Relaxed structures: C2Si

Films of C2Si with (11-20) faces were cut to different thicknesses. Each has the bulk's composition, and bare surfaces. Indices refer to the conventional cell of the ordered crystal (P3m1). On the cubic axes of the simpler crystal in which Si and C aren't told apart, (11-20) is of the type {110}. The in-plane lattice was held at the bulk's, and all atoms relaxed.

The (11-20) surface of C2Si (P3m1), 4.4 Å film, relaxed in PBE (GPAW):
18
Lattice="7.2207 0 0 0 5.0994 0 0 0 15.9415" pbc="T T F"
C 4.813 0.858 6.339
C 2.075 4.249 6.42
Si 3.028 0.69 6.572
Si 5.494 2.479 6.635
C 0.779 4.123 6.96
C 0.059 2.764 7.187
C 0.171 0.087 7.971
Si 5.452 0.113 7.971
C 0.777 1.602 7.971
C 2.268 1.712 7.971
Si 2.87 3.462 7.971
C 4.706 3.493 7.971
C 0.059 2.764 8.755
C 0.779 4.123 8.982
Si 5.494 2.479 9.306
Si 3.028 0.69 9.369
C 2.075 4.249 9.522
C 4.813 0.858 9.603

The (11-20) surface of C2Si (P3m1), 5.9 Å film, relaxed in PBE (GPAW):
24
Lattice="7.2207 0 0 0 5.0994 0 0 0 17.4122" pbc="T T F"
C 4.758 0.941 6.217
C 2.162 4.185 6.436
Si 3.024 0.65 6.512
Si 5.522 2.498 6.659
C 0.123 2.736 6.893
C 0.755 4.127 6.895
C 0.086 0.194 7.306
C 0.764 1.551 7.318
Si 5.464 0.111 7.74
C 2.18 1.639 7.831
Si 2.871 3.368 7.918
C 4.783 3.497 8.009
C 4.783 0.947 9.404
Si 2.871 0.818 9.494
C 2.18 4.189 9.581
Si 5.464 2.661 9.672
C 0.086 2.744 10.107
C 0.764 4.101 10.095
C 0.123 0.186 10.519
C 0.755 1.578 10.517
Si 5.522 5.048 10.753
Si 3.024 3.199 10.9
C 2.162 1.635 10.976
C 4.758 3.49 11.195

The (11-20) surface of C2Si (P3m1), 7.4 Å film, relaxed in PBE (GPAW):
30
Lattice="7.2207 0 0 0 5.0994 0 0 0 18.883" pbc="T T F"
C 4.782 0.879 6.304
Si 2.99 0.714 6.536
C 2.036 4.246 6.453
Si 5.571 2.462 6.611
C 0.757 4.098 7.047
C 0.107 2.702 7.098
Si 5.446 0.077 7.859
C 2.247 1.687 7.941
Si 2.894 3.407 7.876
C 4.75 3.476 7.907
C 0.15 0.033 8.029
C 0.727 1.658 8.011
Si 2.974 0.837 9.441
C 4.829 0.882 9.441
C 0.159 2.566 9.441
Si 5.454 2.611 9.441
C 2.223 4.24 9.441
C 0.681 4.277 9.441
C 0.15 0.033 10.854
C 0.727 1.658 10.872
C 2.247 1.687 10.942
Si 5.446 0.077 11.024
Si 2.894 3.407 11.007
C 4.75 3.476 10.976
C 0.107 2.702 11.785
C 0.757 4.098 11.836
Si 2.99 0.714 12.347
Si 5.571 2.462 12.272
C 2.036 4.246 12.43
C 4.782 0.879 12.579

The (11-20) surface of C2Si (P3m1), 8.8 Å film, relaxed in PBE (GPAW):
36
Lattice="7.2207 0 0 0 5.0994 0 0 0 20.3537" pbc="T T F"
C 4.774 0.879 6.3
C 2.016 4.247 6.476
Si 2.999 0.692 6.584
Si 5.581 2.461 6.607
C 0.081 2.717 7.126
C 0.734 4.113 7.09
Si 5.44 0.071 7.846
C 2.236 1.686 7.941
Si 2.893 3.395 7.867
C 4.746 3.475 7.896
C 0.134 0.045 8.047
C 0.713 1.674 8.073
Si 2.965 0.843 9.443
C 4.824 0.884 9.418
Si 5.485 2.601 9.416
C 2.235 4.24 9.431
C 0.184 2.521 9.519
C 0.701 4.251 9.524
C 0.701 1.702 10.83
C 0.184 5.071 10.835
Si 5.485 0.051 10.938
C 2.235 1.69 10.923
Si 2.965 3.393 10.91
C 4.824 3.434 10.936
C 0.134 2.595 12.306
C 0.713 4.224 12.281
C 2.236 4.236 12.413
Si 2.893 0.846 12.486
C 4.746 0.925 12.458
Si 5.44 2.62 12.508
C 0.081 0.167 13.227
C 0.734 1.563 13.264
Si 5.581 5.011 13.746
Si 2.999 3.242 13.77
C 2.016 1.697 13.878
C 4.774 3.429 14.054
